Relaxed structures: Cu2CdSiS2Se2

In Cu2CdSiS2Se2, one Cd atom in 4 was replaced by Sb, Hg or Bi. All runs used one cell of 32 atoms, in which the atoms and the lattice relaxed.

Sb substituting for Cd in Cu2CdSiS2Se2 (C2), 1 in 4, spin-polarized, relaxed in r2SCAN:
32
Lattice="-2.5484 5.6168 5.1098 -2.5484 -5.6168 5.1098 11.6991 0 -0.1461" pbc="T T T"
Cu 2.263 0.048 1.363
S 0.475 1.298 2.063
S 6.35 -1.608 2.38
Si -1.258 0.095 2.525
Si 4.539 -2.721 2.598
S 8.72 1.304 2.883
S 2.812 -1.501 2.982
Cu 1.095 -2.846 3.713
Cu 6.955 0.136 3.717
Cu 1.121 2.867 3.653
Se 5.067 -4.116 4.321
Se -0.611 -1.187 4.311
Se 5.186 1.698 4.271
Se -0.609 4.434 4.364
Cd 3.301 -0.039 5.037
Sb 3.301 4.981 5.037
Cd -2.548 -2.839 5.11
Cd -2.548 2.767 5.11
Se 7.212 4.434 5.71
Se 1.535 -4.116 5.753
Se 7.213 -1.187 5.762
Se 1.416 1.698 5.802
Cu 5.508 -2.846 6.36
Cu -0.353 0.136 6.356
Cu 5.482 2.867 6.421
S 3.79 -1.501 7.092
S -2.118 1.304 7.19
Si 2.063 -2.721 7.476
S 0.253 -1.608 7.694
Si -3.839 0.095 7.695
S 6.127 1.298 8.01
Cu 4.339 0.048 8.711

Sb substituting for Cd in Cu2CdSiS2Se2 (C2), 1 in 4, spin-polarized, relaxed in PBEsol (doubtful):
32
Lattice="-2.5195 5.5329 5.0667 -2.5195 -5.5329 5.0667 11.6451 0 -0.1057" pbc="T T T"
Cu 2.252 0.046 1.371
S 0.505 1.303 2.05
S 6.354 -1.555 2.425
Si -1.235 0.092 2.496
Si 4.53 -2.677 2.597
S 8.682 1.304 2.887
S 2.782 -1.473 2.976
Cu 1.141 2.847 3.625
Cu 1.114 -2.825 3.718
Cu 6.946 0.171 3.74
Se 5.036 -4.111 4.319
Se -0.575 -1.178 4.295
Se 5.171 1.679 4.291
Se -0.583 4.361 4.358
Cd 3.303 -0.057 5.014
Sb 3.303 4.823 5.014
Cd -2.52 -2.793 5.067
Cd -2.52 2.715 5.067
Se 1.57 -4.111 5.708
Se 7.181 -1.178 5.733
Se 1.435 1.679 5.736
Se 7.189 4.361 5.669
Cu 5.492 -2.825 6.31
Cu -0.34 0.171 6.288
Cu 5.465 2.847 6.402
S 3.824 -1.473 7.052
S -2.076 1.304 7.141
Si 2.076 -2.677 7.43
Si 7.841 0.092 7.532
S 0.252 -1.555 7.602
S 6.101 1.303 7.978
Cu 4.354 0.046 8.657

Hg substituting for Cd in Cu2CdSiS2Se2 (C2), 1 in 4, relaxed in r2SCAN:
32
Lattice="-2.545 5.595 4.9925 -2.545 -5.595 4.9925 11.8805 0 -0.0461" pbc="T T T"
Cu 2.255 -0.016 1.386
S 6.424 -1.54 2.005
S 0.469 1.261 2.019
Si 10.602 0.09 2.447
Si 4.671 -2.703 2.468
S 8.858 1.263 2.926
S 2.923 -1.536 2.952
Cu 1.129 -2.805 3.587
Cu 7.072 -0.016 3.567
Cu 1.133 2.781 3.584
Se 5.388 -3.99 4.232
Se 5.36 1.592 4.236
Se -0.584 -1.203 4.257
Se -0.577 4.387 4.262
Hg 3.395 -5.583 4.969
Cd -2.545 -2.823 4.992
Cd 3.395 -0.023 4.969
Cd -2.545 2.772 4.992
Se 1.402 -3.99 5.707
Se 7.374 -1.203 5.682
Se 1.43 1.592 5.703
Se 7.368 4.387 5.677
Cu 5.662 -2.805 6.352
Cu -0.281 -0.016 6.372
Cu 5.658 2.781 6.355
S 3.867 -1.536 6.987
S -2.067 1.263 7.013
Si 2.119 -2.703 7.471
Si -3.811 0.09 7.492
S 0.366 -1.54 7.933
S 6.322 1.261 7.92
Cu 4.535 -0.016 8.553

Hg substituting for Cd in Cu2CdSiS2Se2 (C2), 1 in 4, relaxed in PBEsol:
32
Lattice="-2.5228 5.5437 4.9505 -2.5228 -5.5437 4.9505 11.8125 0 -0.0277" pbc="T T T"
Cu 2.244 -0.019 1.379
S 6.412 -1.515 1.995
S 0.49 1.26 1.999
Si 10.545 0.091 2.444
Si 4.649 -2.676 2.457
S 2.89 -1.511 2.939
S 8.791 1.263 2.923
Cu 1.129 -2.782 3.56
Cu 7.039 -0.018 3.551
Cu 1.132 2.752 3.558
Se 5.375 -3.964 4.225
Se -0.559 -1.202 4.239
Se 5.35 1.568 4.227
Se -0.553 4.338 4.244
Hg 3.383 -5.538 4.937
Cd 3.383 -0.02 4.937
Cd -2.523 -2.794 4.95
Cd -2.523 2.75 4.95
Se 1.392 -3.964 5.649
Se 7.326 -1.202 5.635
Se 1.417 1.568 5.646
Se 7.32 4.338 5.63
Cu 5.637 -2.782 6.313
Cu -0.272 -0.018 6.322
Cu 5.635 2.752 6.315
S 3.877 -1.511 6.934
S -2.024 1.263 6.951
Si 2.118 -2.676 7.416
Si -3.778 0.091 7.429
S 0.355 -1.515 7.878
S 6.277 1.26 7.875
Cu 4.523 -0.019 8.495

Bi substituting for Cd in Cu2CdSiS2Se2 (C2), 1 in 4, spin-polarized, relaxed in r2SCAN:
32
Lattice="-2.5499 5.647 5.1158 -2.5499 -5.647 5.1158 11.6864 0 -0.1558" pbc="T T T"
Cu 2.259 0.047 1.359
S 0.464 1.294 2.057
S 6.373 -1.647 2.4
Si 10.418 0.096 2.368
Si 4.546 -2.735 2.604
S 8.702 1.313 2.878
S 2.82 -1.504 2.976
Cu 1.084 -2.837 3.694
Cu 6.941 0.137 3.711
Cu 1.09 2.856 3.652
Se 5.087 -4.107 4.333
Se -0.62 -1.184 4.31
Se 5.172 1.705 4.261
Se -0.609 4.455 4.368
Cd 3.293 -0.042 5.038
Bi 3.293 5.004 5.038
Cd -2.55 -2.851 5.116
Cd -2.55 2.782 5.116
Se 1.5 -4.107 5.743
Se 7.196 4.455 5.707
Se 7.207 -1.184 5.765
Se 1.415 1.705 5.815
Cu 5.503 -2.837 6.382
Cu -0.354 0.137 6.365
Cu 5.497 2.856 6.423
S 3.767 -1.504 7.1
S -2.116 1.313 7.198
Si 2.041 -2.735 7.471
S 0.213 -1.647 7.676
Si -3.831 0.096 7.708
S 6.122 1.294 8.019
Cu 4.328 0.047 8.717

Bi substituting for Cd in Cu2CdSiS2Se2 (C2), 1 in 4, spin-polarized, relaxed in PBEsol:
32
Lattice="-2.5255 5.5722 5.0769 -2.5255 -5.5722 5.0769 11.6335 0 -0.1255" pbc="T T T"
Cu 2.239 0.037 1.362
S 0.492 1.299 2.045
S 6.368 -1.608 2.431
Si 10.384 0.093 2.374
Si 4.523 -2.697 2.591
S 8.66 1.312 2.877
S 2.783 -1.477 2.97
Cu 1.111 2.837 3.629
Cu 1.091 -2.813 3.692
Cu 6.928 0.157 3.719
Se 5.073 -4.093 4.326
Se -0.592 -1.177 4.299
Se 5.163 1.683 4.28
Se -0.584 4.386 4.362
Cd 3.291 -0.054 5.014
Bi 3.291 4.914 5.014
Cd -2.526 -2.814 5.077
Cd -2.526 2.736 5.077
Se 1.509 -4.093 5.702
Se 7.175 -1.177 5.729
Se 1.419 1.683 5.749
Se 7.166 4.386 5.666
Cu 5.492 -2.813 6.337
Cu -0.346 0.157 6.309
Cu 5.471 2.837 6.4
S 3.8 -1.477 7.058
S -2.077 1.312 7.151
Si 2.06 -2.697 7.437
S 0.214 -1.608 7.597
Si -3.801 0.093 7.654
S 6.091 1.299 7.983
Cu 4.343 0.037 8.666
